Relaxed structures from a DFT study of Mg on Zr's site in ZrO2 (P21/c)

They can include metastable forms, forms that only their symmetry keeps from distorting, and reference structures, such as a clean host or a free molecule. Many lattices were held, and may come from another functional.

A supercell with the defect (1 Mg, 48 O and 23 Zr atoms, charge -2), relaxed in r2SCAN:
72
Lattice="6.0116 -5.229 -5.2649 6.0116 5.229 -5.2649 9.4467 0 5.2437" pbc="T T T"
Mg 12.99 0.157 -8.93
O 11.319 1.341 -8
O 11.811 -1.381 -7.775
O 8.509 0.866 -7.074
O 13.695 0.871 -7.036
Zr 10.29 -0.208 -6.825
Zr 15.376 -0.221 -6.836
Zr 7.332 2.419 -6.359
Zr 7.352 -2.875 -6.333
O 14.231 -1.763 -6.085
O 9.079 -1.741 -6.102
O 9.091 3.471 -6.1
O 10.933 1.25 -5.385
O 16.077 1.275 -5.391
O 6.254 -1.253 -5.151
O 11.407 -1.278 -5.156
O 16.553 -1.27 -5.158
O 6.245 3.974 -5.176
O 8.069 -3.476 -4.461
O 8.09 1.746 -4.449
O 13.239 1.752 -4.438
Zr 9.761 -2.431 -4.189
Zr 14.991 -2.4 -4.171
Zr 14.976 2.839 -4.179
Zr 9.821 2.866 -4.155
Zr 12.05 0.212 -3.754
Zr 6.91 0.224 -3.747
Zr 17.211 0.225 -3.747
O 8.651 -0.853 -3.462
O 13.796 -0.872 -3.471
O 18.936 -0.87 -3.485
O 8.695 4.335 -3.44
O 10.498 -3.884 -2.764
O 5.343 1.332 -2.762
O 10.488 1.35 -2.758
O 15.629 1.353 -2.763
O 5.852 -1.355 -2.527
O 16.112 -1.353 -2.53
O 10.968 -1.343 -2.522
O 11.024 3.881 -2.522
O 12.817 -4.356 -1.827
O 2.537 0.854 -1.827
O 7.665 0.873 -1.817
O 12.818 0.873 -1.831
Zr 4.265 -0.241 -1.543
Zr 9.401 -0.219 -1.541
Zr 14.55 -0.232 -1.539
Zr 6.492 -2.884 -1.144
Zr 11.638 -2.837 -1.12
Zr 6.469 2.406 -1.117
Zr 11.651 2.404 -1.117
O 8.223 -1.741 -0.833
O 13.349 -1.724 -0.839
O 13.366 3.506 -0.839
O 15.131 -3.882 -0.229
O 4.913 1.262 -0.132
O 10.074 1.27 -0.138
O 15.21 1.272 -0.14
O 5.398 -1.266 0.104
O 10.548 -1.263 0.099
O 12.383 -3.484 0.806
O 7.242 1.741 0.819
O 12.415 1.746 0.794
Zr 14.176 -2.463 1.086
Zr 14.17 2.884 1.077
Zr 6.058 0.216 1.521
Zr 11.25 0.217 1.497
O 7.801 -0.862 1.797
O 12.967 -0.892 1.786
O 9.665 1.328 2.471
O 10.134 -1.347 2.715
Zr 8.575 -0.2 3.741

A supercell with the defect (1 Mg, 48 O and 23 Zr atoms, charge -2), relaxed in HSE06:
72
Lattice="5.9601 -5.2327 -5.182 5.9601 5.2327 -5.182 9.4124 0 5.2144" pbc="T T T"
Mg 12.884 0.162 -8.785
O 11.227 1.35 -7.857
O 11.711 -1.394 -7.65
O 8.419 0.834 -6.937
O 13.57 0.836 -6.861
Zr 10.211 -0.205 -6.714
Zr 15.264 -0.219 -6.702
Zr 7.27 2.423 -6.256
Zr 7.289 -2.872 -6.23
O 9.028 -1.772 -6.024
O 14.153 -1.803 -5.992
O 9.038 3.442 -6.022
O 10.853 1.247 -5.273
O 15.969 1.272 -5.262
O 6.198 -1.253 -5.077
O 11.326 -1.273 -5.064
O 6.188 3.969 -5.104
O 16.441 -1.267 -5.049
O 7.995 -3.442 -4.353
O 8.009 1.777 -4.341
O 13.126 1.792 -4.306
Zr 9.697 -2.431 -4.107
Zr 14.891 -2.405 -4.072
Zr 14.877 2.838 -4.079
Zr 9.75 2.866 -4.073
Zr 6.86 0.218 -3.677
Zr 11.972 0.211 -3.666
Zr 17.103 0.222 -3.641
O 8.612 -0.822 -3.417
O 13.73 -0.837 -3.412
O 18.838 -0.839 -3.407
O 8.657 4.37 -3.394
O 10.431 -3.882 -2.684
O 5.304 1.332 -2.702
O 10.42 1.355 -2.679
O 15.534 1.358 -2.667
O 5.808 -1.361 -2.485
O 16.013 -1.358 -2.452
O 10.898 -1.348 -2.464
O 10.954 3.878 -2.462
O 2.496 0.826 -1.771
O 12.719 -4.393 -1.733
O 7.594 0.839 -1.741
O 12.717 0.838 -1.736
Zr 4.234 -0.236 -1.51
Zr 9.341 -0.217 -1.492
Zr 14.462 -0.229 -1.473
Zr 6.45 -2.882 -1.105
Zr 11.569 -2.837 -1.065
Zr 6.429 2.41 -1.08
Zr 11.582 2.408 -1.062
O 8.195 -1.775 -0.821
O 13.293 -1.759 -0.813
O 13.309 3.473 -0.813
O 15.051 -3.896 -0.157
O 4.886 1.259 -0.103
O 10.016 1.266 -0.091
O 15.126 1.264 -0.077
O 5.367 -1.262 0.112
O 10.489 -1.26 0.124
O 12.295 -3.454 0.865
O 7.181 1.777 0.864
O 12.326 1.777 0.853
Zr 14.095 -2.465 1.12
Zr 14.091 2.877 1.112
Zr 6.03 0.212 1.527
Zr 11.189 0.214 1.521
O 12.918 -0.86 1.784
O 7.787 -0.826 1.774
O 9.62 1.334 2.487
O 10.085 -1.352 2.709
Zr 8.539 -0.199 3.726

A supercell with the defect (1 Mg, 48 O and 23 Zr atoms, charge -2), relaxed in PBEsol:
72
Lattice="5.9911 -5.2155 -5.237 5.9911 5.2155 -5.237 9.3928 0 5.191" pbc="T T T"
Mg 12.93 0.167 -8.896
O 11.265 1.342 -7.949
O 11.772 -1.379 -7.747
O 8.47 0.844 -7.02
O 13.63 0.85 -6.981
Zr 10.256 -0.214 -6.794
Zr 15.319 -0.226 -6.81
Zr 12.446 2.335 -6.378
Zr 7.321 -2.871 -6.298
Zr 7.3 2.406 -6.323
O 9.054 -1.755 -6.091
O 14.181 -1.78 -6.083
O 9.063 3.444 -6.088
O 10.878 1.245 -5.353
O 16 1.27 -5.368
O 16.487 -1.264 -5.158
O 6.228 3.956 -5.159
O 6.24 -1.251 -5.133
O 11.367 -1.271 -5.146
O 8.034 -3.445 -4.424
O 8.049 1.759 -4.412
O 13.171 1.769 -4.406
Zr 9.729 -2.415 -4.175
Zr 14.929 -2.389 -4.168
Zr 14.915 2.838 -4.174
Zr 9.786 2.864 -4.143
Zr 6.877 0.228 -3.729
Zr 11.993 0.218 -3.743
Zr 17.129 0.23 -3.746
O 13.745 -0.85 -3.487
O 18.857 -0.851 -3.508
O 8.624 -0.831 -3.468
O 8.67 4.346 -3.448
O 15.55 1.352 -2.758
O 10.446 -3.871 -2.75
O 5.312 1.33 -2.742
O 10.433 1.349 -2.744
O 5.835 -1.354 -2.528
O 16.047 -1.352 -2.546
O 10.926 -1.343 -2.531
O 10.982 3.868 -2.53
O 12.749 -4.365 -1.815
O 2.518 0.834 -1.801
O 12.749 0.849 -1.819
O 7.621 0.851 -1.798
Zr 14.487 -0.237 -1.554
Zr 4.251 -0.246 -1.54
Zr 9.362 -0.224 -1.546
Zr 11.577 -2.837 -1.128
Zr 6.433 2.393 -1.117
Zr 11.589 2.391 -1.126
O 8.192 -1.754 -0.856
O 13.297 -1.742 -0.873
O 13.31 3.477 -0.873
O 15.06 -3.886 -0.232
O 15.127 1.262 -0.154
O 4.882 1.256 -0.129
O 10.016 1.264 -0.141
O 5.379 -1.261 0.085
O 10.505 -1.258 0.072
O 12.313 -3.456 0.798
O 7.194 1.757 0.82
O 12.343 1.758 0.785
Zr 14.1 2.877 1.045
Zr 14.109 -2.448 1.054
Zr 6.019 0.221 1.503
Zr 11.185 0.222 1.471
O 12.909 -0.872 1.734
O 7.769 -0.839 1.754
O 9.606 1.328 2.45
O 10.087 -1.346 2.669
Zr 8.531 -0.207 3.698
